Relaxed structures: Sr2Rh3CuGa4

One point defect at a time was put into Sr2Rh3CuGa4: Rh-on-Ga antisite (site 3 of 3); Ga-on-Rh antisite (5-fold site); H interstitial. The perfect cell has 30 atoms. Its lattice was held, and the atoms relaxed.

Sr2Rh3CuGa4 (P-4m2), relaxed in r2SCAN:
{"group": "P-4m2", "cell": {"a": 4.299, "c": 10.239}, "sites": [["Cu", "1b", 0.5, 0.5, 0], ["Ga", "1c", 0.5, 0.5, 0.5], ["Ga", "1d", 0, 0, 0.5], ["Ga", "2g", 0, 0.5, 0.1229], ["Rh", "1a", 0, 0, 0], ["Rh", "2g", 0, 0.5, 0.3724], ["Sr", "2g", 0, 0.5, 0.7534]]}

A neutral Rh-on-Ga antisite (site 3 of 3) in Sr2Rh3CuGa4 (P-4m2), 30-atom cell, relaxed in r2SCAN:
30
Lattice="4.2985 4.2985 0 -8.597 4.2985 0 0 0 10.2393" pbc="T T T"
Rh -0.024 0.104 0.004
Rh 0.024 4.194 0.004
Rh -4.299 4.299 0.01
Cu -2.149 6.448 0.007
Ga -6.472 4.31 1.262
Ga -2.125 4.287 1.262
Ga 2.149 4.299 1.303
Sr -4.296 2.174 2.498
Sr -4.301 6.423 2.498
Sr 0 2.149 2.582
Rh -6.44 4.278 3.814
Rh -2.157 4.319 3.814
Rh 2.149 4.299 3.848
Ga -2.229 2.17 5.108
Ga -4.299 4.299 5.133
Ga -0.011 4.38 5.125
Ga -6.368 6.427 5.108
Ga -2.149 6.448 5.131
Ga -4.287 8.516 5.125
Rh 0 2.149 6.236
Rh -4.337 2.183 6.492
Rh -4.26 6.415 6.492
Sr 2.149 4.299 7.722
Sr -6.476 4.346 7.763
Sr -2.121 4.251 7.763
Rh 0 2.149 8.685
Ga 0.03 6.408 9.056
Ga -4.329 6.487 9.056
Cu -2.025 2.132 10.226
Cu 2.025 2.166 10.226

A neutral Ga-on-Rh antisite (5-fold site) in Sr2Rh3CuGa4 (P-4m2), 30-atom cell, relaxed in r2SCAN:
30
Lattice="4.2985 4.2985 0 -8.597 4.2985 0 0 0 10.2393" pbc="T T T"
Rh -0.036 4.383 0.025
Rh -4.263 8.513 0.025
Ga 2.149 4.299 1.2
Ga -6.424 4.284 1.277
Ga -2.173 4.313 1.277
Sr 0 2.149 2.514
Sr 0.002 6.445 2.53
Sr -4.3 6.451 2.53
Rh 2.149 4.299 3.74
Rh -6.452 4.308 3.807
Rh -2.145 4.289 3.807
Ga -2.196 2.113 5.098
Ga -4.299 4.299 5.077
Ga 0.033 4.341 5.103
Ga -2.149 6.448 5.08
Ga -6.401 6.484 5.098
Ga -4.331 8.554 5.103
Rh -4.335 2.186 6.42
Rh -4.262 6.411 6.42
Ga 0 2.149 6.571
Sr -6.457 4.307 7.698
Sr -2.14 4.29 7.698
Sr 2.149 4.299 7.737
Ga -4.319 2.171 8.933
Ga -4.278 6.426 8.933
Ga 0 2.149 9.204
Cu -2.23 2.182 10.236
Rh -4.299 4.299 10.227
Cu -6.367 6.415 10.236
Cu -2.149 6.448 10.226

A neutral H interstitial in Sr2Rh3CuGa4 (P-4m2), 30-atom cell, relaxed in r2SCAN:
31
Lattice="4.2985 4.2985 0 -8.597 4.2985 0 0 0 10.2393" pbc="T T T"
Cu 2.141 2.14 0.028
Cu -2.157 2.161 0.022
Rh -4.32 4.302 0.022
Rh -0.019 4.3 0.02
Rh 4.29 4.292 0.009
Cu -2.148 6.448 0.025
Ga -6.464 4.293 1.28
Ga -2.168 4.305 1.276
Ga 2.141 4.3 1.262
Sr -0.021 2.159 2.529
Sr -0.005 6.444 2.542
Sr -4.31 6.442 2.56
Rh -6.449 4.278 3.825
Rh -2.143 4.305 3.823
Rh 2.143 4.313 3.814
Ga -0.007 0.018 5.13
Ga 2.072 2.149 5.058
Ga -2.16 2.156 5.118
Ga -4.298 4.276 5.13
Ga 0.003 4.301 5.142
Ga -2.142 6.442 5.165
Rh -4.355 6.443 6.437
Rh -4.273 2.146 6.459
Rh -0.062 2.154 6.452
H -5.939 6.449 6.918
Sr -6.471 4.249 7.735
Sr -2.153 4.31 7.733
Sr 2.126 4.337 7.751
Ga -0.007 2.149 9.009
Ga -4.304 2.156 9.012
Ga -4.298 6.439 9.015
